Relaxed structures: CdTe

In CdTe, one Cd atom in 16 was replaced by Mn or Cu. All runs used one cell of 32 atoms, in which the atoms and the lattice relaxed.

Cu substituting for Cd in CdTe (F-43m), 1 in 16, relaxed in PBEsol (VASP):
{"group": "I-43m", "cell": {"a": 12.89}, "sites": [["Cd", "6b", 0, 0, 0.5], ["Cd", "24g", 0.0025, 0.2461, 0.7539], ["Cu", "2a", 0, 0, 0], ["Te", "8c", 0.1147, 0.1147, 0.8853], ["Te", "24g", 0.1251, 0.3739, 0.6261]]}
